Relaxed structures: W

In pure W, one W atom in 54 was replaced by Sn or Pb. All runs used one cell of 54 atoms, in which the atoms and the lattice relaxed.

Sn substituting for W in W (Im-3m), 1 in 54, relaxed in r2SCAN:
{"group": "Pm-3m", "cell": {"a": 9.522}, "sites": [["Sn", "1a", 0, 0, 0], ["W", "1b", 0.5, 0.5, 0.5], ["W", "6e", 0, 0, 0.3329], ["W", "6f", 0.1665, 0.5, 0.5], ["W", "8g", 0.1706, 0.1706, 0.1706], ["W", "8g", 0.3336, 0.3336, 0.3336], ["W", "12i", 0, 0.334, 0.334], ["W", "12j", 0.1671, 0.1671, 0.5]]}

Sn substituting for W in W (Im-3m), 1 in 54, relaxed in PBEsol:
{"group": "Pm-3m", "cell": {"a": 9.478}, "sites": [["Sn", "1a", 0, 0, 0], ["W", "1b", 0.5, 0.5, 0.5], ["W", "6e", 0, 0, 0.3335], ["W", "6f", 0.1665, 0.5, 0.5], ["W", "8g", 0.1705, 0.1705, 0.1705], ["W", "8g", 0.3337, 0.3337, 0.3337], ["W", "12i", 0, 0.334, 0.334], ["W", "12j", 0.1671, 0.1671, 0.5]]}

Sn substituting for W in W (Im-3m), 1 in 54, relaxed in r2SCAN+SOC:
{"group": "Pm-3m", "cell": {"a": 9.525}, "sites": [["Sn", "1a", 0, 0, 0], ["W", "1b", 0.5, 0.5, 0.5], ["W", "6e", 0, 0, 0.3329], ["W", "6f", 0.1666, 0.5, 0.5], ["W", "8g", 0.1705, 0.1705, 0.1705], ["W", "8g", 0.3337, 0.3337, 0.3337], ["W", "12i", 0, 0.3339, 0.3339], ["W", "12j", 0.1671, 0.1671, 0.5]]}

Pb substituting for W in W (Im-3m), 1 in 54, relaxed in r2SCAN:
{"group": "Pm-3m", "cell": {"a": 9.53}, "sites": [["Pb", "1a", 0, 0, 0], ["W", "1b", 0.5, 0.5, 0.5], ["W", "6e", 0, 0, 0.334], ["W", "6f", 0.1664, 0.5, 0.5], ["W", "8g", 0.1716, 0.1716, 0.1716], ["W", "8g", 0.3338, 0.3338, 0.3338], ["W", "12i", 0, 0.3341, 0.3341], ["W", "12j", 0.1672, 0.1672, 0.5]]}

Pb substituting for W in W (Im-3m), 1 in 54, relaxed in PBEsol:
{"group": "Pm-3m", "cell": {"a": 9.486}, "sites": [["Pb", "1a", 0, 0, 0], ["W", "1b", 0.5, 0.5, 0.5], ["W", "6e", 0, 0, 0.3347], ["W", "6f", 0.1664, 0.5, 0.5], ["W", "8g", 0.1715, 0.1715, 0.1715], ["W", "8g", 0.3338, 0.3338, 0.3338], ["W", "12i", 0, 0.3341, 0.3341], ["W", "12j", 0.1673, 0.1673, 0.5]]}

Pb substituting for W in W (Im-3m), 1 in 54, relaxed in r2SCAN+SOC:
{"group": "Pm-3m", "cell": {"a": 9.533}, "sites": [["Pb", "1a", 0, 0, 0], ["W", "1b", 0.5, 0.5, 0.5], ["W", "6e", 0, 0, 0.3341], ["W", "6f", 0.1666, 0.5, 0.5], ["W", "8g", 0.1714, 0.1714, 0.1714], ["W", "8g", 0.3339, 0.3339, 0.3339], ["W", "12i", 0, 0.3341, 0.3341], ["W", "12j", 0.1672, 0.1672, 0.5]]}
